Relaxed structures: In4As3P

In strained In4As3P, one P atom in 4 was replaced by S, Se or Sn. All runs used one cell of 32 atoms, in which the atoms and the lattice normal to the strained plane relaxed.

In4As3P (P-42m), under +1.6% of biaxial strain in the (001) plane, relaxed in PBE (VASP):
{"group": "P-42m", "cell": {"a": 6.231, "c": 6.023}, "sites": [["As", "1c", 0, 0, 0.5], ["As", "2e", 0, 0.5, 0], ["In", "4n", 0.2543, 0.2543, 0.2544], ["P", "1b", 0.5, 0.5, 0.5]]}

In4As3P (P-42m), under +1.6% of biaxial strain in the (001) plane, relaxed in r2SCAN (VASP):
{"group": "P-42m", "cell": {"a": 6.231, "c": 5.864}, "sites": [["As", "1c", 0, 0, 0.5], ["As", "2e", 0, 0.5, 0], ["In", "4n", 0.254, 0.254, 0.2541], ["P", "1b", 0.5, 0.5, 0.5]]}

S substituting for P in In4As3P (P-42m), under +1.6% of biaxial strain in the (001) plane, 1 in 4, relaxed in PBE (VASP):
{"group": "I-42m", "cell": {"a": 12.462, "c": 12.143}, "sites": [["As", "8i", 0.2494, 0.2494, 0.0018], ["As", "16j", 0.0016, 0.2502, 0.7501], ["In", "8i", 0.1226, 0.1226, 0.878], ["In", "8i", 0.1273, 0.1273, 0.3732], ["In", "16j", 0.1218, 0.3772, 0.1227], ["P", "2a", 0, 0, 0], ["P", "4c", 0, 0.5, 0], ["S", "2b", 0, 0, 0.5]]}

S substituting for P in In4As3P (P-42m), under +1.6% of biaxial strain in the (001) plane, 1 in 4, relaxed in r2SCAN (VASP):
{"group": "I-42m", "cell": {"a": 12.462, "c": 11.815}, "sites": [["As", "8i", 0.2491, 0.2491, 0.0018], ["As", "16j", 0.0015, 0.25, 0.7497], ["In", "8i", 0.1226, 0.1226, 0.8777], ["In", "8i", 0.1275, 0.1275, 0.3735], ["In", "16j", 0.1219, 0.3768, 0.1229], ["P", "2a", 0, 0, 0], ["P", "4c", 0, 0.5, 0], ["S", "2b", 0, 0, 0.5]]}

Se substituting for P in In4As3P (P-42m), under +1.6% of biaxial strain in the (001) plane, 1 in 4, relaxed in PBE (VASP):
{"group": "I-42m", "cell": {"a": 12.462, "c": 12.21}, "sites": [["As", "8i", 0.2484, 0.2484, 0.0018], ["As", "16j", 0.0016, 0.2512, 0.7512], ["In", "8i", 0.1221, 0.1221, 0.8781], ["In", "8i", 0.1312, 0.1312, 0.3691], ["In", "16j", 0.1218, 0.3778, 0.1222], ["P", "2a", 0, 0, 0], ["P", "4c", 0, 0.5, 0], ["Se", "2b", 0, 0, 0.5]]}

Se substituting for P in In4As3P (P-42m), under +1.6% of biaxial strain in the (001) plane, 1 in 4, relaxed in r2SCAN (VASP):
{"group": "I-42m", "cell": {"a": 12.462, "c": 11.883}, "sites": [["As", "8i", 0.2482, 0.2482, 0.002], ["As", "16j", 0.0014, 0.251, 0.7508], ["In", "8i", 0.1221, 0.1221, 0.8777], ["In", "8i", 0.1313, 0.1313, 0.3695], ["In", "16j", 0.1219, 0.3775, 0.1223], ["P", "2a", 0, 0, 0], ["P", "4c", 0, 0.5, 0], ["Se", "2b", 0, 0, 0.5]]}

Sn substituting for P in In4As3P (P-42m), under +1.6% of biaxial strain in the (001) plane, 1 in 4, relaxed in PBE (VASP):
{"group": "I-42m", "cell": {"a": 12.462, "c": 12.231}, "sites": [["As", "8i", 0.247, 0.247, 0.9999], ["As", "16j", 0.0003, 0.2526, 0.2474], ["In", "8i", 0.1212, 0.1212, 0.8768], ["In", "8i", 0.1308, 0.1308, 0.3698], ["In", "16j", 0.1212, 0.3769, 0.6213], ["P", "2a", 0, 0, 0], ["P", "4c", 0, 0.5, 0], ["Sn", "2b", 0, 0, 0.5]]}

Sn substituting for P in In4As3P (P-42m), under +1.6% of biaxial strain in the (001) plane, 1 in 4, relaxed in r2SCAN (VASP):
{"group": "I-42m", "cell": {"a": 12.462, "c": 11.895}, "sites": [["As", "8i", 0.2469, 0.2469, 0], ["As", "16j", 0.0004, 0.2525, 0.2473], ["In", "8i", 0.1213, 0.1213, 0.8766], ["In", "8i", 0.1308, 0.1308, 0.3703], ["In", "16j", 0.1213, 0.3766, 0.6216], ["P", "2a", 0, 0, 0], ["P", "4c", 0, 0.5, 0], ["Sn", "2b", 0, 0, 0.5]]}
